Relaxed structures: In5GaTeSe5

Sheets with different numbers of layers were taken from layered In5GaTeSe5, stacked as in the bulk. Each sheet stands free in vacuum, and its atoms and in-plane lattice relaxed.

In5GaTeSe5 (Cm), relaxed in rVV10 (our DFT code):
{"group": "Cm", "cell": {"a": 20.568, "b": 4.12, "c": 9.711, "beta": 115.32}, "sites": [["Ga", "2a", 0.4999, 0.5, 0.9992], ["In", "2a", 0.0922, 0.5, 0.5208], ["In", "2a", 0.1669, 0.5, 0.3349], ["In", "2a", 0.2555, 0, 0.841], ["In", "2a", 0.3361, 0, 0.6685], ["In", "2a", 0.4307, 0.5, 0.1797], ["Se", "2a", 0.0803, 0.5, 0.0282], ["Se", "2a", 0.1108, 0, 0.7119], ["Se", "2a", 0.2576, 0, 0.3612], ["Se", "2a", 0.429, 0.5, 0.7119], ["Se", "2a", 0.4489, 0, 0.3739], ["Te", "2a", 0.2765, 0.5, 0.0573]]}

In5GaTeSe5 (Cm), relaxed in r2SCAN+D3(BJ) (our DFT code):
{"group": "Cm", "cell": {"a": 20.553, "b": 4.025, "c": 9.75, "beta": 117.09}, "sites": [["Ga", "2a", 0.4987, 0.5, 0.0014], ["In", "2a", 0.094, 0.5, 0.5171], ["In", "2a", 0.1667, 0.5, 0.3371], ["In", "2a", 0.256, 0, 0.8396], ["In", "2a", 0.3346, 0, 0.6723], ["In", "2a", 0.4316, 0.5, 0.176], ["Se", "2a", 0.0782, 0.5, 0.0333], ["Se", "2a", 0.1122, 0, 0.7053], ["Se", "2a", 0.2565, 0, 0.3668], ["Se", "2a", 0.4267, 0.5, 0.7177], ["Se", "2a", 0.4513, 0, 0.3677], ["Te", "2a", 0.2782, 0.5, 0.0542]]}

A sheet of In5GaTeSe5 (Cm), 1 layer, relaxed in HSE06+D3 (VASP):
12
Lattice="4.0268 0 0 -2.0134 10.4572 0 0 0 18.5494" pbc="T T F"
Se 0 4.68 6.507
Se 2.013 1.046 6.734
Se 2.013 8.268 6.651
In 2.013 3.507 7.773
In 0 6.997 7.828
Ga 2.013 10.445 7.826
In 0 0.038 10.464
In 2.013 3.52 10.552
In 0 6.912 10.611
Se 2.013 1.186 11.727
Se 0 4.599 11.857
Te 2.013 8.179 12.07

A sheet of In5GaTeSe5 (Cm), 1 layer, relaxed in rVV10 (our DFT code):
12
Lattice="4.105 0 0 -2.0525 10.6307 0 0 0 18.5494" pbc="T T F"
Se 0 4.757 6.446
Se 2.053 8.406 6.594
Se 2.052 1.062 6.677
In 2.052 3.567 7.752
In 0 7.113 7.809
Ga 2.052 10.619 7.803
In 0 0.038 10.479
In 2.053 3.579 10.575
In 0 7.028 10.635
Se 2.052 1.203 11.782
Se 0 4.674 11.92
Te 2.053 8.314 12.126

A sheet of In5GaTeSe5 (Cm), 1 layer, relaxed in r2SCAN+D3(BJ) (our DFT code):
12
Lattice="4.0252 0 0 -2.0126 10.433 0 0 0 18.5494" pbc="T T F"
Se 0 4.67 6.496
Se 2.013 8.25 6.643
Se 2.013 1.042 6.733
In 2.013 3.504 7.778
In 0 6.981 7.833
Ga 2.013 10.419 7.823
In 0 0.036 10.451
In 2.013 3.515 10.553
In 0 6.894 10.612
Se 2.013 1.181 11.728
Se 0 4.586 11.873
Te 2.013 8.161 12.078

A sheet of In5GaTeSe5 (Cm), 2 layers, relaxed in HSE06+D3 (VASP):
24
Lattice="4.0279 0 0 -2.014 10.4657 0 0 0 26.9805" pbc="T T F"
Se 0 4.666 6.396
Se 2.014 8.278 6.538
Se 2.014 1.046 6.63
In 2.014 3.505 7.675
In 0 6.992 7.698
Ga 2.014 10.454 7.721
In 0 0.04 10.361
In 2.014 3.517 10.458
In 0 6.897 10.475
Se 2.014 1.182 11.63
Se 0 4.603 11.753
Te 2.014 8.165 11.923
Se 0 9.405 15.076
Se 0 2.522 15.183
Se 2.014 5.764 15.271
In 2.014 8.22 16.326
In 2.014 1.266 16.372
Ga 0 4.7 16.355
In 0 4.752 18.997
In 2.014 8.235 19.102
In 2.014 1.173 19.155
Se 2.014 5.896 20.264
Se 0 9.322 20.4
Te 0 2.44 20.613

A sheet of In5GaTeSe5 (Cm), 2 layers, relaxed in rVV10 (our DFT code):
24
Lattice="4.1138 0 0 -2.0569 10.6619 0 0 0 26.9805" pbc="T T F"
Se 0 4.75 6.439
Se 2.057 8.454 6.583
Se 2.057 1.077 6.685
Ga 0 0.006 7.806
In 2.057 3.58 7.766
In 0 7.13 7.757
In 0 0.059 10.487
In 2.057 3.591 10.597
In 0 7.024 10.572
Se 2.057 1.212 11.809
Se 0 4.705 11.924
Te 2.057 8.313 12.045
Se 0 9.575 14.935
Se 0 2.558 15.011
Se 2.057 5.863 15.104
Ga 0 4.776 16.22
In 2.057 8.362 16.219
In 2.057 1.29 16.253
In 0 4.829 18.903
In 2.057 8.379 19.037
In 2.057 1.192 19.079
Se 2.057 5.989 20.213
Se 0 9.492 20.362
Te 0 2.479 20.567

A sheet of In5GaTeSe5 (Cm), 2 layers, relaxed in r2SCAN+D3(BJ) (our DFT code):
24
Lattice="4.0275 0 0 -2.0137 10.4445 0 0 0 26.9805" pbc="T T F"
Se 0 4.659 6.446
Se 2.014 8.274 6.592
Se 2.014 1.05 6.693
In 2.014 3.509 7.745
In 0 6.983 7.755
Ga 2.014 10.441 7.782
In 0 0.05 10.413
In 2.014 3.519 10.526
In 0 6.882 10.524
Se 2.014 1.184 11.704
Se 0 4.601 11.834
Te 2.014 8.151 11.977
Se 0 9.384 15.014
Se 0 2.51 15.109
Se 2.014 5.742 15.204
In 2.014 1.263 16.319
Ga 0 4.679 16.288
In 2.014 8.198 16.272
In 0 4.732 18.921
In 2.014 8.215 19.043
In 2.014 1.166 19.097
Se 2.014 5.874 20.202
Se 0 9.296 20.352
Te 0 2.431 20.562
